Relaxed structures: Ga7P3As4

In Ga7P3As4, one Ga atom in 14 (site 4 of 7) was replaced by Be, Ge or Sn. All runs used one cell of 28 atoms, in which the atoms and the lattice relaxed.

Ga7P3As4 (Imm2), relaxed in r2SCAN:
{"group": "Imm2", "cell": {"a": 3.941, "b": 3.941, "c": 39.014}, "sites": [["As", "2a", 0, 0, 0.0382], ["As", "2a", 0, 0, 0.4647], ["As", "2a", 0, 0, 0.7489], ["As", "2a", 0, 0, 0.8911], ["Ga", "2b", 0, 0.5, 0.0015], ["Ga", "2b", 0, 0.5, 0.1436], ["Ga", "2b", 0, 0.5, 0.2856], ["Ga", "2b", 0, 0.5, 0.4278], ["Ga", "2b", 0, 0.5, 0.575], ["Ga", "2b", 0, 0.5, 0.7122], ["Ga", "2b", 0, 0.5, 0.8543], ["P", "2a", 0, 0, 0.1779], ["P", "2a", 0, 0, 0.32], ["P", "2a", 0, 0, 0.6093]]}

Ga7P3As4 (Imm2), relaxed in PBEsol:
{"group": "Imm2", "cell": {"a": 3.934, "b": 3.934, "c": 38.937}, "sites": [["As", "2b", 0, 0.5, 0.0383], ["As", "2b", 0, 0.5, 0.4647], ["As", "2b", 0, 0.5, 0.7488], ["As", "2b", 0, 0.5, 0.891], ["Ga", "2a", 0, 0, 0.0015], ["Ga", "2a", 0, 0, 0.1436], ["Ga", "2a", 0, 0, 0.2856], ["Ga", "2a", 0, 0, 0.4278], ["Ga", "2a", 0, 0, 0.5752], ["Ga", "2a", 0, 0, 0.7121], ["Ga", "2a", 0, 0, 0.8542], ["P", "2b", 0, 0.5, 0.1779], ["P", "2b", 0, 0.5, 0.3199], ["P", "2b", 0, 0.5, 0.6094]]}

Ga7P3As4 (Imm2), relaxed in r2SCAN+rVV10:
{"group": "Imm2", "cell": {"a": 3.928, "b": 3.928, "c": 38.886}, "sites": [["As", "2b", 0, 0.5, 0.0382], ["As", "2b", 0, 0.5, 0.4647], ["As", "2b", 0, 0.5, 0.7489], ["As", "2b", 0, 0.5, 0.8911], ["Ga", "2a", 0, 0, 0.0015], ["Ga", "2a", 0, 0, 0.1436], ["Ga", "2a", 0, 0, 0.2857], ["Ga", "2a", 0, 0, 0.4278], ["Ga", "2a", 0, 0, 0.575], ["Ga", "2a", 0, 0, 0.7122], ["Ga", "2a", 0, 0, 0.8543], ["P", "2b", 0, 0.5, 0.1779], ["P", "2b", 0, 0.5, 0.32], ["P", "2b", 0, 0.5, 0.6093]]}

Ga7P3As4 (Imm2), relaxed in HSE06:
{"group": "Imm2", "cell": {"a": 3.951, "b": 3.951, "c": 39.123}, "sites": [["As", "2a", 0, 0, 0.0353], ["As", "2a", 0, 0, 0.4618], ["As", "2a", 0, 0, 0.6089], ["As", "2a", 0, 0, 0.7511], ["Ga", "2b", 0, 0.5, 0.1457], ["Ga", "2b", 0, 0.5, 0.2879], ["Ga", "2b", 0, 0.5, 0.425], ["Ga", "2b", 0, 0.5, 0.5722], ["Ga", "2b", 0, 0.5, 0.7144], ["Ga", "2b", 0, 0.5, 0.8564], ["Ga", "2b", 0, 0.5, 0.9985], ["P", "2a", 0, 0, 0.18], ["P", "2a", 0, 0, 0.3221], ["P", "2a", 0, 0, 0.8907]]}

Be substituting for Ga (site 4 of 7) in Ga7P3As4 (Imm2), 1 in 14, relaxed in r2SCAN:
28
Lattice="-3.9189 3.9144 0 -3.9185 -3.914 0 -1.9593 -1.957 19.3645" pbc="T T T"
As -5.877 -0.001 1.365
As -1.961 0.001 1.365
Ga -5.878 -1.957 2.815
Ga -1.959 -1.957 2.813
As -3.918 -1.962 4.252
As -3.919 1.962 4.252
Ga -3.919 -3.914 5.721
Ga -3.919 0 5.7
P -5.867 0 7.044
P -1.971 0 7.044
Ga -5.878 -1.957 8.414
Ga -1.959 -1.957 8.414
As -3.919 -2.072 9.843
As -7.837 -1.841 9.843
Ga -3.919 0 11.148
Be -3.919 -3.914 11.19
P -5.788 -3.914 12.364
P -5.968 0 12.364
Ga -5.878 -1.957 13.691
Ga -1.959 -1.957 13.692
P -7.837 -1.965 15.057
P -3.919 -1.949 15.057
Ga -3.919 -3.914 16.379
Ga -3.919 0 16.393
As -5.875 -3.915 17.842
As -5.881 0.001 17.842
Ga -5.878 -1.957 19.281
Ga -1.959 -1.957 19.284

Be substituting for Ga (site 4 of 7) in Ga7P3As4 (Imm2), 1 in 14, relaxed in PBEsol:
28
Lattice="-3.9058 3.9052 0 -3.9055 -3.9049 0 -1.9527 -1.9525 19.3432" pbc="T T T"
As -5.857 -0.001 1.364
As -1.955 0.001 1.364
Ga -5.858 -1.952 2.815
Ga -1.953 -1.952 2.812
As -3.905 -1.959 4.255
As -3.906 1.959 4.255
Ga -3.905 -3.905 5.728
Ga -3.906 0 5.701
P -5.845 0 7.048
P -1.966 0 7.048
Ga -5.858 -1.952 8.412
Ga -1.953 -1.952 8.412
As -3.906 -2.078 9.848
As -7.811 -1.826 9.848
Ga -3.906 0 11.135
Be -3.905 -3.905 11.181
P -5.761 -3.905 12.342
P -5.956 0 12.342
Ga -5.858 -1.952 13.666
Ga -1.953 -1.952 13.666
P -7.811 -1.962 15.029
P -3.906 -1.943 15.029
Ga -3.905 -3.905 16.345
Ga -3.906 0 16.364
As -5.854 -3.906 17.814
As -5.863 0.001 17.814
Ga -5.858 -1.952 19.254
Ga -1.953 -1.952 19.258

Be substituting for Ga (site 4 of 7) in Ga7P3As4 (Imm2), 1 in 14, relaxed in r2SCAN+rVV10:
28
Lattice="-3.9069 3.9019 0 -3.9067 -3.9018 0 -1.9534 -1.9509 19.2939" pbc="T T T"
As -5.859 -0.001 1.36
As -1.955 0.001 1.36
Ga -5.86 -1.951 2.805
Ga -1.953 -1.951 2.803
As -3.906 -1.956 4.236
As -3.907 1.956 4.236
Ga -3.907 -3.902 5.702
Ga -3.907 0 5.679
P -5.848 0 7.019
P -1.965 0 7.019
Ga -5.86 -1.951 8.384
Ga -1.953 -1.951 8.384
As -3.907 -2.067 9.807
As -7.814 -1.834 9.807
Be -3.907 -3.902 11.149
Ga -3.907 0 11.106
P -5.77 -3.902 12.317
P -5.95 0 12.317
Ga -5.86 -1.951 13.641
Ga -1.953 -1.951 13.641
P -7.813 -1.959 15.001
P -3.907 -1.943 15.001
Ga -3.907 -3.902 16.318
Ga -3.907 0 16.334
As -5.856 -3.902 17.777
As -5.864 0.001 17.777
Ga -5.86 -1.951 19.211
Ga -1.953 -1.951 19.214

Be substituting for Ga (site 4 of 7) in Ga7P3As4 (Imm2), 1 in 14, relaxed in HSE06:
28
Lattice="-3.9293 3.9211 0 -3.9291 -3.9208 0 -1.9645 -1.9604 19.4173" pbc="T T T"
As -5.893 -0.001 1.368
As -1.966 0.001 1.368
Ga -5.894 -1.96 2.823
Ga -1.965 -1.96 2.821
As -3.929 -1.965 4.264
As -3.93 1.966 4.264
Ga -3.929 -3.921 5.739
Ga -3.929 0 5.717
P -5.882 0 7.063
P -1.977 0 7.063
Ga -5.894 -1.96 8.44
Ga -1.965 -1.96 8.44
As -3.929 -2.082 9.87
As -7.858 -1.838 9.87
Be -3.929 -3.921 11.23
Ga -3.929 0 11.183
P -5.799 -3.921 12.392
P -5.988 0 12.392
Ga -5.894 -1.96 13.728
Ga -1.965 -1.96 13.728
P -7.858 -1.969 15.095
P -3.929 -1.952 15.095
Ga -3.929 -3.921 16.421
Ga -3.929 0 16.437
As -5.89 -3.921 17.889
As -5.897 0.001 17.889
Ga -5.894 -1.96 19.333
Ga -1.965 -1.96 19.336

Ge substituting for Ga (site 4 of 7) in Ga7P3As4 (Imm2), 1 in 14, relaxed in r2SCAN:
28
Lattice="-3.9684 3.9597 0 -3.9699 -3.9613 0 -1.985 -1.9807 19.4255" pbc="T T T"
As -5.955 0 1.369
As -1.983 -0.001 1.369
Ga -5.954 -1.981 2.799
Ga -1.985 -1.981 2.801
As -3.97 -1.978 4.23
As -3.968 1.976 4.23
Ga -3.97 -3.961 5.651
Ga -3.969 -0.001 5.662
P -5.957 -0.001 6.995
P -1.981 -0.001 6.995
Ga -5.954 -1.981 8.32
Ga -1.985 -1.981 8.319
As -3.969 -1.942 9.756
As -3.969 1.941 9.756
Ge -3.97 -3.961 11.195
Ga -3.969 -0.001 11.214
P -5.981 -3.962 12.524
P -5.927 -0.001 12.524
Ga -5.954 -1.981 13.857
Ga -1.985 -1.981 13.857
P -7.939 -1.981 15.173
P -3.969 -1.982 15.173
Ga -3.97 -3.961 16.51
Ga -3.969 -0.001 16.507
As -5.955 -3.961 17.934
As -5.953 -0.002 17.934
Ga -5.954 -1.981 19.366
Ga -1.985 -1.981 19.363

Ge substituting for Ga (site 4 of 7) in Ga7P3As4 (Imm2), 1 in 14, relaxed in PBEsol:
28
Lattice="-3.9696 3.9488 0 -3.9703 -3.9494 0 -1.9851 -1.9747 19.3733" pbc="T T T"
As -5.956 0 1.362
As -1.984 -0.001 1.362
Ga -5.955 -1.975 2.795
Ga -1.985 -1.975 2.796
As -3.97 -1.975 4.222
As -3.97 1.975 4.222
Ga -3.97 0 5.649
Ga -3.97 -3.949 5.651
P -5.952 0 6.982
P -1.988 -0.001 6.982
Ga -5.955 -1.975 8.3
Ga -1.985 -1.975 8.3
As -3.97 -1.951 9.734
As -3.97 1.95 9.734
Ge -3.97 -3.949 11.183
Ga -3.97 0 11.189
P -5.978 -3.95 12.486
P -5.932 0 12.486
Ga -5.955 -1.975 13.819
Ga -1.985 -1.975 13.819
P -7.941 -1.977 15.122
P -3.97 -1.973 15.122
Ga -3.97 -3.949 16.455
Ga -3.97 0 16.457
As -5.955 -3.949 17.876
As -5.956 -0.001 17.876
Ga -5.955 -1.975 19.31
Ga -1.985 -1.975 19.309

Ge substituting for Ga (site 4 of 7) in Ga7P3As4 (Imm2), 1 in 14, relaxed in r2SCAN+rVV10:
28
Lattice="-3.9536 3.9423 0 -3.9589 -3.9476 0 -1.9794 -1.9738 19.3495" pbc="T T T"
As -5.936 -0.003 1.363
As -1.977 -0.002 1.363
Ga -5.936 -1.976 2.789
Ga -1.979 -1.974 2.791
As -3.958 -1.973 4.214
As -3.955 1.967 4.214
Ga -3.959 -3.948 5.632
Ga -3.956 -0.003 5.64
P -5.936 -0.004 6.97
P -1.976 -0.001 6.97
Ga -5.936 -1.976 8.29
Ga -1.979 -1.974 8.288
As -3.956 -1.94 9.719
As -3.956 1.935 9.719
Ge -3.959 -3.948 11.155
Ga -3.956 -0.003 11.171
P -5.964 -3.949 12.472
P -5.907 -0.004 12.472
Ga -5.936 -1.976 13.8
Ga -1.979 -1.974 13.801
P -7.914 -1.978 15.111
P -3.957 -1.975 15.111
Ga -3.959 -3.948 16.445
Ga -3.956 -0.003 16.442
As -5.938 -3.948 17.862
As -5.934 -0.005 17.862
Ga -5.936 -1.976 19.29
Ga -1.979 -1.974 19.287

Ge substituting for Ga (site 4 of 7) in Ga7P3As4 (Imm2), 1 in 14, relaxed in HSE06:
28
Lattice="-3.98 3.9688 0 -3.9804 -3.9692 0 -1.9902 -1.9846 19.4669" pbc="T T T"
As -5.972 0.001 1.372
As -1.989 -0.001 1.372
Ga -5.97 -1.985 2.807
Ga -1.99 -1.985 2.809
As -3.98 -1.982 4.241
As -3.98 1.981 4.241
Ga -3.98 -3.969 5.668
Ga -3.98 0 5.679
P -5.974 0 7.014
P -1.987 0 7.014
Ga -5.97 -1.985 8.341
Ga -1.99 -1.985 8.341
As -3.98 -1.948 9.781
As -3.981 1.948 9.781
Ge -3.98 -3.969 11.219
Ga -3.98 0 11.24
P -5.993 -3.969 12.545
P -5.947 0 12.545
Ga -5.97 -1.985 13.883
Ga -1.99 -1.985 13.883
P -7.961 -1.984 15.201
P -3.98 -1.986 15.201
Ga -3.98 -3.969 16.543
Ga -3.98 0 16.538
As -5.972 -3.969 17.97
As -5.969 -0.001 17.97
Ga -5.97 -1.985 19.407
Ga -1.99 -1.985 19.404

Sn substituting for Ga (site 4 of 7) in Ga7P3As4 (Imm2), 1 in 14, relaxed in r2SCAN:
28
Lattice="-4.0001 3.9682 0 -4.0008 -3.9689 0 -2.0004 -1.9844 19.5676" pbc="T T T"
As -6.003 0.002 1.375
As -1.998 -0.003 1.375
Ga -6.001 -1.985 2.803
Ga -2 -1.984 2.807
As -4.001 -1.98 4.227
As -4 1.98 4.227
Ga -4.001 -3.969 5.645
Ga -4 0 5.662
P -6.011 0 6.984
P -1.99 -0.001 6.984
Ga -6.001 -1.985 8.296
Ga -2 -1.984 8.296
As -4.001 -1.891 9.731
As -4 1.89 9.731
Sn -4.001 -3.969 11.321
Ga -4 0 11.28
P -6.14 -3.969 12.708
P -5.861 0 12.708
Ga -6.001 -1.985 14.043
Ga -2 -1.984 14.043
P -8.002 -1.965 15.34
P -4 -2.005 15.34
Ga -4.001 -3.969 16.698
Ga -4 0 16.662
As -6.008 -3.969 18.091
As -5.993 -0.001 18.091
Ga -6.001 -1.985 19.525
Ga -2 -1.984 19.522

Sn substituting for Ga (site 4 of 7) in Ga7P3As4 (Imm2), 1 in 14, relaxed in PBEsol:
28
Lattice="-3.9916 3.9646 0 -3.9917 -3.9647 0 -1.9958 -1.9824 19.5147" pbc="T T T"
As -5.99 0.003 1.371
As -1.994 -0.003 1.371
Ga -5.987 -1.982 2.796
Ga -1.996 -1.982 2.802
As -3.993 -1.978 4.22
As -3.99 1.978 4.22
Ga -3.992 -3.965 5.635
Ga -3.992 0 5.652
P -5.997 0.001 6.969
P -1.986 -0.001 6.969
Ga -5.987 -1.982 8.274
Ga -1.996 -1.982 8.275
As -3.992 -1.888 9.706
As -3.992 1.888 9.706
Ga -3.992 0 11.25
Sn -3.992 -3.965 11.293
P -6.126 -3.965 12.678
P -5.849 0 12.678
Ga -5.987 -1.982 14.004
Ga -1.996 -1.982 14.003
P -7.984 -1.962 15.294
P -3.991 -2.002 15.294
Ga -3.992 -3.965 16.646
Ga -3.992 0 16.607
As -5.996 -3.964 18.037
As -5.979 -0.001 18.037
Ga -5.987 -1.982 19.469
Ga -1.996 -1.982 19.465

Sn substituting for Ga (site 4 of 7) in Ga7P3As4 (Imm2), 1 in 14, relaxed in r2SCAN+rVV10:
28
Lattice="-3.9816 3.9438 0 -3.9898 -3.9521 0 -1.9949 -1.976 19.504" pbc="T T T"
As -5.981 -0.002 1.369
As -1.99 -0.006 1.369
Ga -5.981 -1.98 2.792
Ga -1.995 -1.976 2.799
As -3.989 -1.973 4.211
As -3.982 1.964 4.211
Ga -3.99 -3.952 5.627
Ga -3.986 -0.004 5.646
P -5.989 -0.005 6.96
P -1.982 -0.003 6.96
Ga -5.981 -1.98 8.269
Ga -1.995 -1.976 8.269
As -3.987 -1.891 9.697
As -3.985 1.882 9.697
Ga -3.986 -0.004 11.235
Sn -3.99 -3.952 11.3
P -6.131 -3.954 12.668
P -5.83 -0.006 12.668
Ga -5.981 -1.98 13.998
Ga -1.995 -1.976 13.997
P -7.975 -1.959 15.29
P -3.986 -2.001 15.29
Ga -3.99 -3.952 16.648
Ga -3.986 -0.004 16.605
As -5.993 -3.953 18.032
As -5.969 -0.008 18.032
Ga -5.981 -1.98 19.463
Ga -1.995 -1.976 19.458

Sn substituting for Ga (site 4 of 7) in Ga7P3As4 (Imm2), 1 in 14, relaxed in HSE06:
28
Lattice="-4.0122 3.9796 0 -4.0126 -3.9799 0 -2.0063 -1.99 19.5904" pbc="T T T"
As -6.021 0.003 1.377
As -2.004 -0.003 1.377
Ga -6.019 -1.99 2.809
Ga -2.006 -1.99 2.813
As -4.013 -1.985 4.236
As -4.012 1.985 4.236
Ga -4.013 -3.98 5.656
Ga -4.012 0 5.674
P -6.03 0 6.999
P -1.995 0 6.999
Ga -6.019 -1.99 8.315
Ga -2.006 -1.99 8.315
As -4.012 -1.901 9.748
As -4.012 1.901 9.748
Sn -4.013 -3.98 11.339
Ga -4.012 0 11.289
P -6.161 -3.981 12.716
P -5.876 0 12.716
Ga -6.019 -1.99 14.051
Ga -2.006 -1.99 14.052
P -8.025 -1.968 15.351
P -4.012 -2.012 15.351
Ga -4.013 -3.98 16.713
Ga -4.012 0 16.672
As -6.027 -3.98 18.109
As -6.01 0 18.109
Ga -6.019 -1.99 19.545
Ga -2.006 -1.99 19.542
